Relaxed structures: MgZn3Te4

One point defect at a time was put into MgZn3Te4: Zn vacancy (site 2 of 2); Zn interstitial. The perfect cell has 32 atoms. Its lattice was held, and the atoms relaxed.

A neutral Zn vacancy (site 2 of 2) in MgZn3Te4 (I-42m), 32-atom cell, relaxed in PBEsol (VASP):
{"group": "I-4", "cell": {"a": 8.72, "c": 24.628}, "sites": [["Mg", "8g", 0.2404, 0.7514, 0.8781], ["Te", "8g", 0.0089, 0.7486, 0.6883], ["Te", "8g", 0.0096, 0.2511, 0.4395], ["Te", "8g", 0.0104, 0.7509, 0.189], ["Te", "8g", 0.0134, 0.2361, 0.9458], ["Zn", "2b", 0, 0, 0.5], ["Zn", "2c", 0, 0.5, 0.25], ["Zn", "2d", 0, 0.5, 0.75], ["Zn", "4e", 0, 0, 0.2508], ["Zn", "4f", 0, 0.5, 0.5025], ["Zn", "8g", 0.2423, 0.2505, 0.8773]]}

A neutral Zn interstitial in MgZn3Te4 (I-42m), 32-atom cell, relaxed in PBEsol (VASP):
33
Lattice="8.7203 0 0 0 0 -8.7203 -4.3601 12.3142 -4.3601" pbc="T T T"
Zn -4.28 12.269 -13.052
Mg 0.067 12.29 -13.052
Te 0.04 7.726 -10.949
Zn -2.134 9.207 -10.867
Zn 2.228 9.183 -10.859
Te 4.414 7.724 -10.778
Zn 6.626 1.522 -8.692
Te 2.329 4.538 -8.692
Te 6.513 4.606 -8.692
Mg 0.084 6.144 -8.692
Zn 4.397 6.151 -8.692
Te -2.063 10.685 -8.692
Te 2.116 10.697 -8.692
Mg -4.326 12.258 -8.692
Zn 0.008 12.279 -8.692
Te 0.108 1.581 -6.556
Te 4.414 7.724 -6.607
Zn 2.246 3.108 -6.466
Zn 6.576 3.06 -6.494
Zn -2.134 9.207 -6.517
Zn 2.228 9.183 -6.525
Te 4.361 1.576 -6.387
Te 0.04 7.726 -6.436
Te 2.143 4.627 -4.332
Te 6.681 4.568 -4.332
Zn 0.035 6.172 -4.332
Mg 4.428 6.167 -4.332
Te 2.336 10.621 -4.332
Te -2.191 10.684 -4.332
Te 4.361 1.576 -2.277
Zn 2.246 3.108 -2.198
Zn 6.576 3.06 -2.17
Te 0.108 1.581 -2.108
